Crystal record: Sc2GeO5 (Cmc21)

This crystal was built from Bi2SiO5 (Cmc21) by replacing Bi by Sc, then replacing Si by Ge.

Method
The geometry is from HSE06 (our DFT code, 420 eV cutoff) under symmetry constraints. Single-point runs followed with TM (VASP). Values from r2SCAN (our DFT code) and the machine-learned potential MACE-MPA-0 follow a separate relaxation.

Computing times, on virtual CPUs of a shared Intel Xeon server
Method | k-points | One run
HSE06 (our DFT code) | 3×3×3 | 3.8 min on 1 CPU
r2SCAN (our DFT code) | 5×5×5 | 1.9 min on 1 CPU
TM (VASP) | 5×5×5 | not given
r2SCAN+rVV10 (our DFT code) | 5×5×5 | 1.9 min on 1 CPU
HSE12 (our DFT code) | 3×3×3 | 3.6 min on 1 CPU
MACE-MPA-0 | n/a | under 1 s on 1 CPU
One run is the wall time to compute the 16-atom cell from scratch, at fixed geometry with those k-points, plus any analysis of its bands, orbitals and charges, which differs between methods. Semilocal runs correct the energies, forces and stresses of HSE06 (our DFT code) and HSE12 (our DFT code) for a coarse k-mesh, and a single run's time leaves them out.

A machine-learned potential finds that this structure, once disturbed, distorts and gains at least 8 meV per atom. TM is Tao and Mo's meta-GGA, which comes from an expansion of the density matrix. TM typically makes a semiconductor's gap 1.0 eV too narrow. The HSE06 k-mesh is coarse, which can put its gap about 0.05 eV off.

Structure
{"space_group": "Cmc21 (No. 36)", "abc_angstrom": [14.404, 5.077, 5.275], "angles": [90, 90, 90], "sites": [["O", "4a", 0, 0.4298, 0.4226], ["O", "8b", 0.0996, 0.0981, 0.1135], ["O", "8b", 0.2756, 0.0114, 0.2012], ["Ge", "4a", 0, 0.2844, 0.1112], ["Sc", "8b", 0.1853, 0.1979, 0.4394]]}

Sc has 6 O at 2.04 to 2.18 Å; Ge has 4 O at 1.72 to 1.80 Å.

Stability
At 0 K, HSE06 finds no imaginary vibration at the zone centre, though PBEsol in our DFT code finds it unstable against strain.

Properties
Property | HSE06 | r2SCAN | MACE-MPA-0 | TM
Band gap (eV) | 5.33 | 4.16 | n/a | 3.73
Formation energy (eV/atom) | −2.912 | −3.022 | −2.919 | n/a
Volume per atom (Å³) | 12.05 | 12.02 | 12.35 | n/a
Harmonic-mean electron mass (m_e) | n/a | 0.674 | n/a | n/a
Highest TO phonon at Γ (cm⁻¹) | 926 | 899 | 814 | n/a

In HSE06 the gap is indirect.